Relaxed structures: Mg3SeTe2

Films of Mg3SeTe2 with (10-10) faces were cut to different thicknesses. Each has the bulk's composition, and bare surfaces. The in-plane lattice was held at the bulk's, and all atoms relaxed.

The (10-10) surface of Mg3SeTe2 (P63mc), 3.9 Å film, relaxed in PBE (VASP):
12
Lattice="4.4884 0 0 0 21.8699 0 0 0 14.2958" pbc="T T F"
Te 3.366 8.359 6.01
Te 3.366 15.675 5.977
Se 3.366 1.039 6.663
Mg 1.122 14.335 6.78
Mg 1.122 7.117 6.956
Mg 3.366 10.883 7.073
Mg 1.122 21.818 7.222
Mg 3.366 18.052 7.34
Mg 3.366 3.4 7.516
Se 1.122 11.974 7.632
Te 1.122 4.74 8.319
Te 1.122 19.294 8.285

The (10-10) surface of Mg3SeTe2 (P63mc), 7.8 Å film, relaxed in PBE (VASP):
24
Lattice="4.4884 0 0 0 21.8699 0 0 0 18.1831" pbc="T T F"
Te 3.366 8.435 6.17
Te 3.366 15.258 6.189
Se 3.366 0.895 6.443
Mg 3.366 3.267 7.14
Mg 3.366 17.765 7.173
Mg 3.366 10.841 7.39
Mg 1.122 0.262 7.555
Mg 1.122 7.622 7.573
Mg 1.122 14.571 7.674
Te 1.122 4.711 7.819
Te 1.122 19.245 7.816
Se 1.122 11.945 8.079
Se 1.122 1.01 10.104
Te 1.122 8.31 10.367
Te 1.122 15.646 10.364
Mg 1.122 3.636 10.509
Mg 1.122 11.197 10.628
Mg 1.122 18.557 10.61
Mg 3.366 21.776 10.793
Mg 3.366 6.831 11.01
Mg 3.366 14.202 11.043
Se 3.366 11.83 11.74
Te 3.366 4.323 11.994
Te 3.366 19.369 12.013

The (10-10) surface of Mg3SeTe2 (P63mc), 11.7 Å film, relaxed in PBE (VASP):
36
Lattice="4.4884 0 0 0 21.8699 0 0 0 22.0704" pbc="T T F"
Te 3.366 8.377 6.131
Te 3.366 15.186 6.134
Se 3.366 0.798 6.63
Mg 3.366 3.213 7.105
Mg 3.366 17.698 7.091
Mg 3.366 10.769 7.364
Mg 1.122 7.593 7.561
Mg 1.122 14.503 7.633
Te 1.122 4.675 7.738
Te 1.122 19.178 7.742
Mg 1.122 0.216 7.786
Se 1.122 11.891 8.062
Se 1.122 1.021 10.319
Te 1.122 8.397 10.308
Te 1.122 15.515 10.312
Mg 1.122 3.635 10.389
Mg 1.122 18.336 10.439
Mg 1.122 11.225 10.599
Mg 3.366 0.29 11.472
Mg 3.366 7.401 11.631
Mg 3.366 14.57 11.681
Te 3.366 4.58 11.759
Se 3.366 11.956 11.752
Te 3.366 19.332 11.762
Se 3.366 0.956 14.008
Te 3.366 8.243 14.329
Mg 3.366 11.151 14.285
Te 3.366 15.61 14.332
Mg 3.366 3.568 14.438
Mg 3.366 18.528 14.509
Mg 1.122 21.704 14.706
Mg 1.122 6.763 14.979
Mg 1.122 14.148 14.965
Se 1.122 11.733 15.44
Te 1.122 4.251 15.936
Te 1.122 19.312 15.939
